Relaxed structures: KGeVCl6

Films of KGeVCl6 with (11-20) faces were cut to different thicknesses. Each has the bulk's composition, and bare surfaces. Indices refer to the conventional cell of the ordered crystal (P312). The in-plane lattice was held at the bulk's, and all atoms relaxed.

KGeVCl6 (P312), spin-polarized, relaxed in PBEsol:
{"group": "P312", "cell": {"a": 6.508, "c": 6.756}, "sites": [["Cl", "6l", 0.3793, 0.0266, 0.7011], ["Ge", "1d", "1/3", "2/3", 0.5], ["K", "1a", 0, 0, 0], ["V", "1f", "2/3", "1/3", 0.5]]}

KGeVCl6 (P312), spin-polarized, relaxed in r2SCAN+rVV10:
{"group": "P312", "cell": {"a": 6.495, "c": 6.629}, "sites": [["Cl", "6l", 0.3762, 0.0201, 0.7082], ["Ge", "1d", "1/3", "2/3", 0.5], ["K", "1a", 0, 0, 0], ["V", "1f", "2/3", "1/3", 0.5]]}

The (11-20) surface of KGeVCl6 (P312), 6.5 Å film, spin-polarized, relaxed in HSE06:
18
Lattice="6.8802 0 0 0 11.4912 0 0 0 18.8956" pbc="T T F"
Cl 5.455 8.332 6.826
Cl 5.389 3.503 7.229
Cl 5.414 0.108 7.424
Ge 3.771 1.938 7.442
Cl 2.262 10.482 7.641
V 4.249 9.603 8.202
Cl 1.812 4.086 8.609
K 6.251 6.096 8.883
Cl 3.1 7.563 9.024
Cl 3.78 1.817 9.872
K 0.629 0.35 10.013
Cl 5.068 9.832 10.287
V 2.631 3.857 10.693
Cl 4.618 4.736 11.255
Cl 1.467 5.854 11.472
Ge 3.109 7.684 11.453
Cl 1.492 9.249 11.667
Cl 1.426 2.586 12.069

The (11-20) surface of KGeVCl6 (P312), 6.5 Å film, spin-polarized, relaxed in PBEsol:
18
Lattice="6.7562 0 0 0 11.2715 0 0 0 18.8956" pbc="T T F"
Cl 5.385 8.189 6.78
Cl 5.251 3.494 7.328
Cl 5.333 0.102 7.48
Ge 3.647 1.897 7.527
Cl 2.225 10.311 7.666
V 4.189 9.395 8.194
Cl 1.728 3.912 8.636
K 6.165 6.048 8.901
Cl 3.067 7.374 8.939
K 0.591 0.412 9.994
Cl 3.689 1.738 9.956
Cl 5.028 9.547 10.26
V 2.568 3.76 10.702
Cl 4.531 4.675 11.229
Cl 1.423 5.738 11.415
Ge 3.11 7.533 11.368
Cl 1.505 9.129 11.567
Cl 1.371 2.554 12.116

The (11-20) surface of KGeVCl6 (P312), 6.5 Å film, spin-polarized, relaxed in r2SCAN:
18
Lattice="6.8275 0 0 0 11.2943 0 0 0 18.8956" pbc="T T F"
Cl 5.3 8.136 6.648
Cl 5.312 0.117 7.312
Cl 5.23 3.555 7.383
Ge 3.669 1.931 7.479
Cl 2.157 10.254 7.683
V 4.186 9.388 8.108
Cl 1.601 3.879 8.79
K 6.328 6.245 9.006
Cl 3.1 7.32 8.992
K 0.499 0.597 9.89
Cl 3.728 1.672 9.904
Cl 5.227 9.526 10.106
V 2.641 3.741 10.787
Cl 4.671 4.607 11.213
Ge 3.159 7.578 11.417
Cl 1.598 9.202 11.512
Cl 1.516 5.764 11.583
Cl 1.527 2.489 12.248

The (11-20) surface of KGeVCl6 (P312), 6.5 Å film, spin-polarized, relaxed in r2SCAN+rVV10:
18
Lattice="6.5718 0 0 0 11.3742 0 0 0 18.8956" pbc="T T F"
Cl 5.099 8.232 6.586
Cl 5.093 0.121 7.301
Cl 4.955 3.562 7.353
Ge 3.433 1.915 7.502
Cl 1.959 10.3 7.765
V 4.012 9.454 8.087
Cl 1.469 3.87 8.838
K 6.172 6.382 8.949
Cl 2.977 7.349 8.964
K 0.4 0.695 9.946
Cl 3.594 1.662 9.932
Cl 5.103 9.557 10.057
V 2.56 3.767 10.809
Cl 4.613 4.613 11.131
Ge 3.139 7.602 11.393
Cl 1.617 9.249 11.543
Cl 1.478 5.808 11.594
Cl 1.472 2.545 12.31

The (11-20) surface of KGeVCl6 (P312), 9.8 Å film, spin-polarized, relaxed in HSE06:
27
Lattice="6.8802 0 0 0 11.4912 0 0 0 22.1494" pbc="T T F"
Cl 4.3 9.011 5.94
Cl 5.831 3.359 6.918
Cl 5.699 11.483 7.703
Ge 4.252 1.952 7.789
K 0.137 5.993 8.061
V 4.166 9.582 8.059
Cl 2.758 7.637 8.525
Cl 2.615 10.951 8.946
Cl 2.395 3.885 9.006
Cl 5.741 8.773 9.513
Cl 4.978 2.268 10.159
Cl 4.963 5.671 10.497
V 3.44 3.879 11.075
Ge 3.44 7.52 11.075
K 0 11.329 11.075
Cl 1.917 5.671 11.653
Cl 1.902 2.268 11.991
Cl 1.14 8.773 12.636
Cl 4.485 3.885 13.144
Cl 4.265 10.951 13.203
Cl 4.122 7.637 13.624
K 6.743 5.993 14.088
V 2.714 9.582 14.091
Ge 2.628 1.952 14.36
Cl 1.181 11.483 14.447
Cl 1.049 3.359 15.232
Cl 2.58 9.011 16.21

The (11-20) surface of KGeVCl6 (P312), 9.8 Å film, spin-polarized, relaxed in PBEsol:
27
Lattice="6.7562 0 0 0 11.2715 0 0 0 22.1494" pbc="T T F"
Cl 4.579 8.702 6.062
Cl 5.776 3.353 7.036
Cl 5.747 11.226 7.817
Ge 4.2 1.953 7.934
V 4.287 9.381 8.112
K 0.197 5.885 8.247
Cl 2.88 7.461 8.512
Cl 2.545 3.855 8.893
Cl 2.67 10.712 8.855
Cl 5.737 8.597 9.659
Cl 4.939 2.224 10.268
Cl 4.949 5.601 10.671
V 3.378 3.841 11.075
Ge 3.378 7.454 11.075
K 0 11.15 11.075
Cl 1.807 5.601 11.478
Cl 1.817 2.224 11.881
Cl 1.019 8.597 12.49
Cl 4.211 3.855 13.257
Cl 4.087 10.712 13.294
Cl 3.876 7.461 13.637
K 6.559 5.885 13.902
V 2.469 9.381 14.037
Ge 2.556 1.953 14.216
Cl 1.009 11.226 14.332
Cl 0.98 3.353 15.113
Cl 2.177 8.702 16.087

The (11-20) surface of KGeVCl6 (P312), 9.8 Å film, spin-polarized, relaxed in r2SCAN:
27
Lattice="6.8275 0 0 0 11.2943 0 0 0 22.1494" pbc="T T F"
Cl 4.254 9.049 5.944
Cl 5.81 3.351 6.954
Cl 5.851 0.011 7.812
Ge 4.304 1.885 7.834
V 4.29 9.405 8.113
K 0.228 5.872 8.175
Cl 2.92 7.42 8.489
Cl 2.469 3.807 8.952
Cl 2.791 10.692 9.193
Cl 5.928 8.545 9.463
Cl 5.007 2.241 10.207
Cl 4.98 5.609 10.615
V 3.414 3.812 11.075
Ge 3.414 7.433 11.075
K 0 11.098 11.075
Cl 1.847 5.609 11.535
Cl 1.821 2.241 11.942
Cl 0.899 8.545 12.686
Cl 4.037 10.692 12.956
Cl 4.358 3.807 13.198
Cl 3.908 7.42 13.66
K 6.599 5.872 13.975
V 2.537 9.405 14.037
Cl 0.977 0.011 14.337
Ge 2.523 1.885 14.316
Cl 1.018 3.351 15.195
Cl 2.573 9.049 16.205

The (11-20) surface of KGeVCl6 (P312), 9.8 Å film, spin-polarized, relaxed in r2SCAN+rVV10:
27
Lattice="6.5718 0 0 0 11.3742 0 0 0 22.1494" pbc="T T F"
Cl 4.281 9.063 5.985
Cl 5.589 3.335 6.961
Cl 5.713 0.027 7.88
Ge 4.117 1.879 7.903
K 0.143 5.951 8.067
V 4.216 9.461 8.148
Cl 2.861 7.455 8.48
Cl 2.364 3.878 8.94
Cl 2.704 10.708 9.261
Cl 5.841 8.602 9.492
Cl 4.87 2.297 10.235
Cl 4.854 5.676 10.638
V 3.286 3.888 11.075
Ge 3.286 7.497 11.075
K 0 11.188 11.075
Cl 1.718 5.676 11.511
Cl 1.702 2.297 11.914
Cl 0.731 8.602 12.657
Cl 3.868 10.708 12.888
Cl 4.207 3.878 13.21
Cl 3.711 7.455 13.67
V 2.356 9.461 14.001
K 6.429 5.951 14.083
Ge 2.455 1.879 14.246
Cl 0.858 0.027 14.269
Cl 0.983 3.335 15.189
Cl 2.291 9.063 16.164

The (11-20) surface of KGeVCl6 (P312), 13.0 Å film, spin-polarized, relaxed in HSE06:
36
Lattice="6.8802 0 0 0 11.4912 0 0 0 25.4032" pbc="T T F"
Cl 3.881 8.279 6.256
Cl 5.691 3.313 6.668
Cl 5.107 11.377 7.031
Ge 3.937 2.042 7.418
K 6.807 6.064 7.821
V 3.733 9.656 7.983
Cl 2.032 11.099 8.281
Cl 2.274 4.15 8.846
Cl 2.282 7.955 9.163
Cl 5.337 9.175 9.536
Cl 4.679 2.039 9.752
Cl 5.023 5.473 10.262
V 3.39 3.839 10.832
K 0.169 11.39 10.896
Ge 3.562 7.544 11.229
Cl 1.848 2.339 11.709
Cl 2.122 5.67 11.907
Cl 2.128 9.254 12.572
Cl 4.752 3.508 12.831
Cl 4.758 11.416 13.496
Cl 5.032 8.085 13.694
Ge 3.318 1.799 14.174
K 6.712 5.644 14.507
V 3.49 9.584 14.572
Cl 1.857 11.219 15.141
Cl 2.201 7.785 15.651
Cl 1.543 3.429 15.867
Cl 4.598 2.209 16.24
Cl 4.606 9.896 16.558
Cl 4.849 5.354 17.122
V 3.147 3.91 17.42
K 0.073 0.318 17.582
Ge 2.943 7.788 17.985
Cl 1.773 5.631 18.373
Cl 1.19 9.058 18.736
Cl 2.999 2.533 19.147

The (11-20) surface of KGeVCl6 (P312), 13.0 Å film, spin-polarized, relaxed in PBEsol:
36
Lattice="6.7562 0 0 0 11.2715 0 0 0 25.4032" pbc="T T F"
Cl 3.815 8.134 6.379
Cl 5.51 3.304 6.754
Cl 4.984 11.13 7.219
Ge 3.768 2.029 7.571
K 6.71 5.871 7.902
V 3.543 9.477 8.089
Cl 1.887 10.971 8.192
Cl 2.074 3.88 8.991
Cl 2.05 7.884 9.135
Cl 4.992 9.055 9.758
Cl 4.592 2.011 9.872
Cl 4.762 5.448 10.225
K 0.151 11.225 10.813
V 3.307 3.743 10.959
Ge 3.379 7.396 11.256
Cl 1.913 2.151 11.96
Cl 1.988 5.475 11.986
Cl 2.04 9.168 12.528
Cl 4.717 3.532 12.875
Cl 4.843 7.787 13.443
Cl 4.768 11.111 13.417
Ge 3.377 1.76 14.147
V 3.45 9.379 14.444
K 6.605 5.589 14.59
Cl 1.994 11.084 15.178
Cl 2.165 7.647 15.531
Cl 1.764 3.419 15.645
Cl 4.706 2.248 16.268
Cl 4.682 9.515 16.412
Cl 4.869 5.335 17.211
V 3.214 3.842 17.314
K 0.046 0.235 17.502
Ge 2.988 7.665 17.832
Cl 1.772 5.494 18.184
Cl 1.246 8.94 18.649
Cl 2.941 2.498 19.024

The (11-20) surface of KGeVCl6 (P312), 13.0 Å film, spin-polarized, relaxed in r2SCAN:
36
Lattice="6.8275 0 0 0 11.2943 0 0 0 25.4032" pbc="T T F"
Cl 3.755 8.095 6.248
Cl 5.708 3.291 6.752
Cl 5.029 11.18 6.985
Ge 3.903 2.041 7.4
K 6.684 6.105 7.797
V 3.641 9.479 7.977
Cl 1.953 10.947 8.252
Cl 2.115 4.066 8.908
Cl 2.193 7.825 9.191
Cl 5.301 8.975 9.464
Cl 4.571 1.94 9.753
Cl 4.931 5.372 10.204
V 3.306 3.752 10.846
K 0.131 11.161 10.883
Ge 3.516 7.41 11.241
Cl 1.793 2.254 11.789
Cl 2.074 5.586 11.971
Cl 2.107 9.111 12.582
Cl 4.721 3.464 12.821
Cl 4.754 11.233 13.432
Cl 5.035 7.901 13.614
Ge 3.312 1.763 14.162
K 6.697 5.514 14.52
V 3.522 9.399 14.557
Cl 1.896 11.019 15.199
Cl 2.257 7.588 15.65
Cl 1.526 3.328 15.939
Cl 4.634 2.178 16.212
Cl 4.713 9.713 16.495
Cl 4.874 5.3 17.151
V 3.187 3.832 17.427
K 0.144 0.458 17.606
Ge 2.925 7.688 18.003
Cl 1.799 5.533 18.418
Cl 1.12 8.938 18.651
Cl 3.072 2.448 19.155
